Relaxed structures: Nb2Ti3C5

One point defect at a time was put into Nb2Ti3C5: C vacancy (site 2 of 3); C vacancy (site 3 of 3). The perfect cell has 40 atoms. Its lattice was held, and the atoms relaxed.

A neutral C vacancy (site 2 of 3) in Nb2Ti3C5 (R-3m), 40-atom cell, relaxed in r2SCAN:
{"group": "R3m", "cell": {"a": 6.22, "c": 37.965}, "sites": [["C", "3a", 0, 0, 0.1012], ["C", "3a", 0, 0, 0.5002], ["C", "3a", 0, 0, 0.6985], ["C", "3a", 0, 0, 0.8998], ["C", "9b", 0, 0.5, 0.4999], ["C", "9b", 0.0004, 0.5002, 0.8987], ["C", "9b", 0.0004, 0.5002, 0.1012], ["C", "9b", 0.1668, 0.3335, 0.634], ["C", "9b", 0.1675, 0.335, 0.0325], ["Nb", "3a", 0, 0, 0.3994], ["Nb", "3a", 0, 0, 0.6003], ["Nb", "9b", 0.0074, 0.5037, 0.5989], ["Nb", "9b", 0.1673, 0.3346, 0.7337], ["Ti", "3a", 0, 0, 0.1995], ["Ti", "3a", 0, 0, 0.8013], ["Ti", "3a", 0, 0, 0.9995], ["Ti", "9b", 0.0001, 0.5001, 0.8009], ["Ti", "9b", 0.0022, 0.5011, 0.1992], ["Ti", "9b", 0.1727, 0.3454, 0.3344]]}

A neutral C vacancy (site 2 of 3) in Nb2Ti3C5 (R-3m), 40-atom cell, relaxed in PBEsol:
{"group": "R3m", "cell": {"a": 6.174, "c": 37.66}, "sites": [["C", "3a", 0, 0, 0.1004], ["C", "3a", 0, 0, 0.3014], ["C", "3a", 0, 0, 0.4998], ["C", "3a", 0, 0, 0.8986], ["C", "9b", 0.0002, 0.5001, 0.6993], ["C", "9b", 0.0014, 0.5007, 0.3009], ["C", "9b", 0.1667, 0.3334, 0.8334], ["C", "9b", 0.1669, 0.3338, 0.232], ["C", "9b", 0.1669, 0.3339, 0.4347], ["Nb", "3a", 0, 0, 0.3998], ["Nb", "3a", 0, 0, 0.6005], ["Nb", "9b", 0.001, 0.5005, 0.5997], ["Nb", "9b", 0.1702, 0.3405, 0.7345], ["Ti", "3a", 0, 0, 0.0004], ["Ti", "3a", 0, 0, 0.1988], ["Ti", "3a", 0, 0, 0.8005], ["Ti", "9b", 0.0115, 0.5058, 0.999], ["Ti", "9b", 0.1667, 0.3334, 0.5325], ["Ti", "9b", 0.1676, 0.3352, 0.1342]]}

A neutral C vacancy (site 3 of 3) in Nb2Ti3C5 (R-3m), 40-atom cell, relaxed in r2SCAN:
{"group": "R-3m", "cell": {"a": 6.22, "c": 37.965}, "sites": [["C", "6c", 0, 0, 0.1993], ["C", "6c", 0, 0, 0.398], ["C", "9e", 0, 0.5, 0], ["C", "18h", 0.0002, 0.5001, 0.8006], ["C", "18h", 0.0019, 0.5009, 0.6017], ["Nb", "6c", 0, 0, 0.0986], ["Nb", "18h", 0.0014, 0.5007, 0.9004], ["Ti", "3b", 0, 0, 0.5], ["Ti", "6c", 0, 0, 0.3015], ["Ti", "9d", 0, 0.5, 0.5], ["Ti", "18h", 0.0133, 0.5067, 0.2996]]}

A neutral C vacancy (site 3 of 3) in Nb2Ti3C5 (R-3m), 40-atom cell, relaxed in PBEsol:
{"group": "R-3m", "cell": {"a": 6.174, "c": 37.66}, "sites": [["C", "6c", 0, 0, 0.102], ["C", "6c", 0, 0, 0.3008], ["C", "9d", 0, 0.5, 0.5], ["C", "18h", 0.0003, 0.5001, 0.3007], ["C", "18h", 0.0017, 0.5008, 0.1018], ["Nb", "6c", 0, 0, 0.4013], ["Nb", "18h", 0.0011, 0.5005, 0.4005], ["Ti", "3a", 0, 0, 0], ["Ti", "6c", 0, 0, 0.1986], ["Ti", "9e", 0, 0.5, 0], ["Ti", "18h", 0.0127, 0.5063, 0.7997]]}
